Cr3Fe3Ni2C2 (P-4m2)

This crystal was built from Cr3Fe3Ni2N2 (P-4m2; itself made from Mn3GaN by substitution) by replacing N by C.

How was it computed?
Structure relaxed by PBEsol in the program VASP. Also run on that structure: r2SCAN (VASP).

Computing times, on virtual CPUs of a shared Intel Xeon server
Method | k-points | One run
PBEsol (VASP) | 9×9×4 | 2 min on 8 CPUs
r2SCAN (VASP) | 9×9×4 | 12 min on 4 CPUs
One run is the wall time to compute the 10-atom cell from scratch, at fixed geometry with those k-points, plus any analysis of its bands, orbitals and charges, which differs between methods.

The density of states is a broadened average over interpolated bands, and can be 20% or more from the value at the Fermi level itself. The spins were started parallel, and another order may lie lower. A review of the runs doubts the spin moment per atom and density of states from r2SCAN (VASP), as the run may have ended in a false, metastable or unconverged electronic or spin state.

Where are the atoms?
The crystal is tetragonal (P-4m2). Its primitive cell in extended XYZ format, in Å:
10
Lattice="3.7284 0 0 0 3.7284 0 0 0 7.4739" pbc="T T T"
C 1.864 1.864 1.886
C 1.864 1.864 5.588
Cr 0 1.864 1.929
Cr 1.864 1.864 0
Cr 1.864 0 5.545
Fe 1.864 0 1.929
Fe 0 1.864 5.545
Fe 1.864 1.864 3.737
Ni 0 0 0
Ni 0 0 3.737

What does the calculation predict?
Property | Method and value
Spin moment per atom (μB) | r2SCAN gives 1.33
Density of states at E_F (states/eV per atom) | r2SCAN gives 0.87

What is known of its stability?
In PBEsol it is unstable against its elements.